Relaxed structures: Pb3Se2Te

The amount of As in Pb3Se2Te was varied, by putting it in place of one Se atom (site 2 of 2) in cells of 36, 24 and 12 atoms. In each cell the atoms and the lattice relaxed.

As substituting for Se (site 2 of 2) in Pb3Se2Te (C2/m), 8.33% As, relaxed in LDA:
36
Lattice="-4.3304 1.9773 -8.4505 2.1659 -9.4612 -0.0331 -8.6926 -1.9837 8.4653" pbc="T T T"
Se -4.346 -7.917 -6.356
Pb -4.289 -4.999 -5.513
Se -4.342 -1.998 -4.915
Pb -2.158 -8.395 -4.245
As -2.169 -5.506 -3.559
Se -6.51 -5.516 -3.536
Pb -2.171 -2.573 -2.937
Pb -6.506 -2.463 -2.903
Se -6.511 0.423 -2.125
Se -2.167 0.431 -2.128
Pb -8.688 -6.08 -1.574
Pb -4.272 -6.065 -1.592
Pb -0.051 -6.094 -1.633
Te -8.689 -3.055 -0.697
Te -4.342 -3.056 -0.701
Te 0.002 -3.04 -0.71
Pb -8.669 -0.001 -0.008
Pb -4.317 -0.001 -0.004
Pb -0.018 0.002 -0.017
Te -10.869 -6.404 0.7
Te -6.513 -6.422 0.694
Te -2.17 -6.427 0.693
Pb -10.872 -3.388 1.569
Pb -6.52 -3.395 1.564
Pb -2.161 -3.384 1.558
Se -8.69 -9.88 2.103
Se -4.35 -9.89 2.105
Pb -8.744 -7.01 2.904
Pb -4.342 -6.997 2.899
Se -8.693 -3.942 3.543
Se -4.342 -3.949 3.538
Pb -2.175 -10.442 4.193
Pb -8.692 -0.996 4.235
Se -6.522 -7.489 4.901
Pb -6.525 -4.459 5.545
Se -6.523 -1.561 6.329

As substituting for Se (site 2 of 2) in Pb3Se2Te (C2/m), 12.5% As, relaxed in LDA:
24
Lattice="-8.6174 -0.0195 -0.0059 4.3075 2.0063 -8.4725 2.133 -9.4735 -0.0139" pbc="T T T"
Te -2.171 -4.426 -7.8
Te 2.135 -4.421 -7.746
Pb -2.168 -1.408 -6.915
Pb 2.161 -1.385 -6.903
Se -0.019 -7.911 -6.365
Se 4.283 -7.899 -6.357
Pb -4.277 -5.003 -5.538
Pb -0.068 -5.034 -5.547
Se -4.312 -1.995 -4.93
Se -0.001 -1.958 -4.928
Pb 2.126 -8.472 -4.253
Pb -2.172 -8.404 -4.248
As -2.169 -5.517 -3.557
Se 2.135 -5.51 -3.547
Pb -2.162 -2.583 -2.94
Pb 2.152 -2.469 -2.917
Se -6.464 0.413 -2.143
Se -2.152 0.427 -2.142
Pb -4.274 -6.081 -1.606
Pb -0.073 -6.11 -1.603
Te -4.31 -3.053 -0.702
Te 0 -3.046 -0.707
Pb -2.167 -9.472 -0.021
Pb -0.019 0.005 -0.029

As substituting for Se (site 2 of 2) in Pb3Se2Te (C2/m), 25% As, relaxed in LDA:
12
Lattice="-4.3106 0 0 0 -1.9688 8.4111 2.1553 9.4497 0.0396" pbc="T T T"
Te 0 3.064 0.718
Pb 0 6.062 1.591
Se -2.155 -0.42 2.119
Pb -2.155 2.451 2.967
Se -2.155 5.488 3.56
Pb 0 -0.915 4.214
As 0 1.981 4.905
Pb 0 4.896 5.525
Se 0 7.926 6.338
Pb -2.155 1.407 6.791
Te -2.155 4.458 7.753
Pb 0 -1.947 8.389
